Relaxed structures: SrAsH

In SrAsH, one As atom in 16 was replaced by Si or Se. All runs used one cell of 48 atoms, in which the atoms and the lattice relaxed.

Si substituting for As in SrAsH (P21/m), 1 in 16, spin-polarized, relaxed in r2SCAN:
48
Lattice="-7.9247 0 -6.4989 9.5615 0 -6.3327 0.8184 -9.5901 -6.4158" pbc="T T T"
Sr 3.256 -8.391 -17.616
H 1.8 -8.391 -15.343
H 6.129 -8.391 -15.253
Sr 0.795 -5.985 -14.506
As -1.376 -8.391 -14.388
Si 3.008 -8.391 -14.365
As 7.356 -8.391 -14.32
As -4.116 -6.002 -11.329
As 0.289 -6.018 -11.328
As 0.267 -1.22 -11.325
Sr -1.897 -8.391 -11.23
Sr 2.525 -8.391 -11.152
Sr 6.861 -8.391 -11.151
As 4.663 -5.992 -11.239
Sr -1.884 -3.616 -11.238
Sr 2.487 -3.606 -11.204
Sr 6.859 -3.577 -11.155
As 4.627 -1.19 -11.246
H -7.262 -5.996 -10.457
H -2.902 -6.007 -10.38
H 1.488 -5.999 -10.36
H -2.871 -1.232 -10.368
H 1.481 -1.196 -10.374
H 5.873 -5.96 -10.285
H 0.96 -8.391 -8.885
H 5.348 -8.391 -8.857
H -3.398 -3.58 -8.938
H 0.97 -3.607 -8.904
H 5.345 -3.613 -8.855
H 9.713 -3.585 -8.821
Sr -4.394 -5.953 -8.061
Sr -0.033 -5.995 -8.06
Sr -4.4 -1.192 -8.082
Sr -0.023 -1.208 -8.09
Sr 4.343 -6 -7.999
As -6.562 -3.564 -8.036
As -2.187 -3.591 -7.986
As 2.181 -3.629 -7.953
Sr 4.349 -1.239 -7.978
As 2.172 -8.391 -7.933
As 6.556 -3.602 -7.903
As -0.552 -5.973 -4.909
As -0.529 -1.175 -4.912
Sr 1.668 -3.587 -4.788
As 3.844 -1.201 -4.823
H -3.72 -1.186 -3.965
H 0.67 -1.193 -3.944
Sr -0.852 -1.197 -1.644

Si substituting for As in SrAsH (P21/m), 1 in 16, spin-polarized, relaxed in PBEsol:
48
Lattice="-7.7304 0 -6.3214 9.448 0 -6.3071 0.8588 -9.4439 -6.3142" pbc="T T T"
Sr 3.366 -8.263 -17.32
H 1.843 -8.263 -15.128
H 6.098 -8.263 -15.05
Sr 0.918 -5.936 -14.254
Si 3.084 -8.263 -14.152
As -1.245 -8.263 -14.141
As 7.377 -8.263 -14.138
As 3.076 -3.539 -14.141
As -3.936 -5.897 -11.127
As 0.357 -5.906 -11.125
As 4.666 -5.905 -11.111
As 0.364 -1.199 -11.136
Sr -1.78 -8.263 -11.02
Sr 2.538 -8.263 -11.014
Sr 6.832 -8.263 -11.014
Sr -1.766 -3.544 -11.023
Sr 2.525 -3.547 -11.026
Sr 6.823 -3.539 -11.016
H -7.007 -5.92 -10.154
H -2.705 -5.905 -10.159
H 1.592 -5.906 -10.162
H 5.888 -5.885 -10.129
H -2.701 -1.198 -10.136
H 1.582 -1.163 -10.147
H 0.977 -8.263 -8.785
H 5.241 -8.263 -8.774
H 9.574 -3.554 -8.784
H -3.303 -3.538 -8.791
H 0.985 -3.528 -8.791
H 5.287 -3.544 -8.783
Sr -4.23 -5.896 -7.919
Sr 0.055 -5.9 -7.927
Sr 4.345 -5.901 -7.918
Sr -4.244 -1.182 -7.925
Sr 4.359 -1.187 -7.912
Sr 0.059 -1.147 -7.939
As 2.211 -8.263 -7.82
As 6.523 -3.551 -7.821
As -2.067 -3.532 -7.828
As 2.218 -3.544 -7.827
As -0.495 -5.884 -4.821
As -4.795 -1.186 -4.813
As -0.501 -1.177 -4.81
As 3.807 -1.178 -4.797
Sr 1.667 -3.536 -4.711
H -3.563 -1.178 -3.845
H 0.734 -1.176 -3.847
Sr -0.804 -1.183 -1.613

Si substituting for As in SrAsH (P21/m), 1 in 16, spin-polarized, relaxed in r2SCAN+D3(BJ)-ATM:
48
Lattice="-7.8683 0 -6.4524 9.5087 0 -6.3059 0.8202 -9.5412 -6.3792" pbc="T T T"
Sr 3.254 -8.349 -17.514
H 1.798 -8.349 -15.262
H 6.097 -8.349 -15.176
Sr 0.807 -5.955 -14.422
As -1.352 -8.349 -14.302
Si 3.004 -8.349 -14.283
As 7.324 -8.349 -14.243
As -4.078 -5.972 -11.258
As 0.3 -5.987 -11.262
As 0.278 -1.214 -11.259
Sr -1.874 -8.349 -11.161
As 4.646 -5.961 -11.179
Sr -1.862 -3.597 -11.169
As 4.61 -1.184 -11.185
Sr 2.52 -8.349 -11.091
Sr 6.83 -8.349 -11.092
Sr 2.482 -3.588 -11.141
Sr 6.827 -3.558 -11.096
H -7.197 -5.966 -10.381
H -2.863 -5.976 -10.311
H 1.499 -5.969 -10.295
H -2.833 -1.225 -10.298
H 1.492 -1.19 -10.308
H 5.856 -5.931 -10.225
H -3.376 -3.561 -8.888
H 0.964 -3.589 -8.86
H 0.955 -8.349 -8.841
H 5.316 -8.349 -8.817
H 5.312 -3.595 -8.815
H 9.653 -3.567 -8.787
Sr -0.024 -5.965 -8.014
Sr 4.326 -5.97 -7.957
Sr -4.357 -5.923 -8.011
As -6.514 -3.547 -7.982
Sr -4.363 -1.186 -8.03
Sr -0.014 -1.201 -8.043
As 2.166 -8.349 -7.888
As -2.165 -3.573 -7.936
As 2.175 -3.609 -7.908
As 6.524 -3.583 -7.863
Sr 4.332 -1.233 -7.938
As -0.543 -5.942 -4.88
As -0.521 -1.169 -4.883
Sr 1.662 -3.568 -4.762
As 3.826 -1.195 -4.8
H -3.683 -1.18 -3.932
H 0.679 -1.187 -3.916
Sr -0.844 -1.191 -1.635

Se substituting for As in SrAsH (P21/m), 1 in 16, relaxed in r2SCAN:
48
Lattice="-7.8791 0 -6.4303 9.5997 0 -6.3793 0.8603 -9.5295 -6.4048" pbc="T T T"
H 1.915 -8.338 -15.332
Sr 0.824 -5.878 -14.431
As -1.244 -8.338 -14.326
Se 3.067 -8.338 -14.348
As 7.438 -8.338 -14.316
As 3.101 -3.591 -14.323
Sr -6.167 -8.338 -11.31
As -4.035 -5.96 -11.281
As 0.351 -5.964 -11.29
As 4.692 -5.951 -11.281
As 0.352 -1.166 -11.255
As 4.704 -1.187 -11.255
Sr -1.814 -8.338 -11.191
Sr 6.92 -8.338 -11.175
As 9.091 -5.981 -11.229
Sr -1.823 -3.576 -11.193
Sr 2.552 -3.566 -11.171
Sr 6.916 -3.571 -11.168
Sr 2.542 -8.338 -11.115
H -2.821 -5.956 -10.323
H 5.906 -5.98 -10.324
H -7.187 -5.936 -10.305
H 1.539 -5.923 -10.301
H -2.833 -1.167 -10.35
H 1.553 -1.211 -10.28
H -3.327 -8.338 -8.959
H 1.027 -8.338 -8.918
H 5.487 -8.338 -8.933
H -3.334 -3.559 -8.919
H 1.052 -3.588 -8.905
H 5.406 -3.588 -8.893
Sr 0.024 -5.96 -8.03
Sr 4.393 -5.962 -8.015
Sr -4.294 -5.917 -8.044
Sr -0.036 -1.269 -8.027
Sr -4.346 -1.185 -8.04
Sr 4.445 -1.23 -8.018
As 2.235 -8.338 -7.95
As -2.139 -3.587 -7.942
As 2.241 -3.556 -7.918
As 6.601 -3.56 -7.916
As -0.509 -1.183 -4.885
As 3.832 -1.196 -4.876
Sr 1.692 -3.581 -4.767
H -3.681 -1.192 -3.919
H 0.679 -1.224 -3.896
H 0.191 -3.559 -2.5
Sr -0.836 -1.187 -1.625

Se substituting for As in SrAsH (P21/m), 1 in 16, relaxed in PBEsol:
48
Lattice="-7.684 0 -6.2792 9.4432 0 -6.3289 0.8796 -9.4321 -6.304" pbc="T T T"
H 1.896 -8.253 -15.119
Sr 0.909 -5.821 -14.205
As -1.126 -8.253 -14.08
Se 3.084 -8.253 -14.132
As 7.38 -8.253 -14.118
As 3.131 -3.552 -14.098
Sr -5.989 -8.253 -11.071
As -3.896 -5.899 -11.076
As 0.401 -5.901 -11.107
As 4.654 -5.887 -11.124
As 8.963 -5.92 -11.099
As 0.399 -1.154 -11.074
As 4.668 -1.176 -11.101
Sr -1.723 -8.253 -10.989
Sr 2.545 -8.253 -10.951
Sr 6.832 -8.253 -11.023
Sr -1.736 -3.539 -10.989
Sr 2.551 -3.529 -10.992
Sr 6.828 -3.535 -11.014
H 5.897 -5.917 -10.164
H -6.933 -5.87 -10.074
H -2.658 -5.892 -10.108
H 1.617 -5.868 -10.113
H -2.666 -1.157 -10.139
H 1.63 -1.204 -10.098
H -3.246 -8.253 -8.828
H 1.016 -8.253 -8.811
H 5.382 -8.253 -8.843
H 1.033 -3.553 -8.784
H -3.269 -3.531 -8.773
H 5.295 -3.543 -8.798
H 9.596 -3.521 -8.809
Sr -4.16 -5.867 -7.895
Sr 0.082 -5.9 -7.905
Sr 4.366 -5.902 -7.916
Sr 0.03 -1.253 -7.901
Sr -4.198 -1.172 -7.892
Sr 4.404 -1.207 -7.92
As 2.243 -8.253 -7.827
As -2.043 -3.552 -7.793
As 2.252 -3.522 -7.794
As 6.52 -3.522 -7.818
As -0.478 -1.173 -4.803
As 3.775 -1.187 -4.82
Sr 1.672 -3.545 -4.688
H -3.538 -1.182 -3.804
H 0.738 -1.206 -3.809
Sr -0.797 -1.174 -1.601

Se substituting for As in SrAsH (P21/m), 1 in 16, relaxed in r2SCAN+D3(BJ)-ATM:
48
Lattice="-7.8205 0 -6.3827 9.5462 0 -6.3539 0.8629 -9.4822 -6.3683" pbc="T T T"
H 1.91 -8.297 -15.245
Se 3.066 -8.297 -14.267
Sr 0.842 -5.85 -14.349
As -1.215 -8.297 -14.24
As 7.41 -8.297 -14.24
As 3.099 -3.573 -14.242
Sr -6.116 -8.297 -11.231
As 9.046 -5.952 -11.176
As -3.995 -5.931 -11.211
As 0.363 -5.934 -11.225
As 4.675 -5.922 -11.222
As 0.362 -1.16 -11.19
As 4.688 -1.181 -11.196
Sr -1.79 -8.297 -11.122
Sr 2.538 -8.297 -11.055
Sr 6.887 -8.297 -11.116
Sr -1.799 -3.558 -11.125
Sr 6.885 -3.554 -11.11
Sr 2.548 -3.548 -11.108
H 5.889 -5.953 -10.266
H -2.781 -5.927 -10.254
H -2.795 -1.159 -10.281
H -7.12 -5.909 -10.231
H 1.55 -5.897 -10.236
H 1.564 -1.202 -10.217
H -3.302 -8.297 -8.905
H 1.024 -8.297 -8.871
H 5.454 -8.297 -8.89
H 1.049 -3.571 -8.861
H 5.375 -3.568 -8.855
H -3.309 -3.543 -8.87
Sr -4.257 -5.889 -7.993
Sr 0.036 -5.929 -7.984
Sr 4.378 -5.931 -7.975
Sr -0.021 -1.262 -7.98
Sr -4.305 -1.18 -7.989
Sr 4.426 -1.222 -7.978
As 2.232 -8.297 -7.904
As -2.115 -3.569 -7.891
As 2.237 -3.539 -7.873
As 6.568 -3.542 -7.877
As -0.5 -1.178 -4.856
As 3.812 -1.19 -4.854
Sr 1.685 -3.563 -4.74
H -3.644 -1.184 -3.885
H 0.687 -1.215 -3.868
H 0.186 -3.541 -2.493
Sr -0.826 -1.182 -1.615
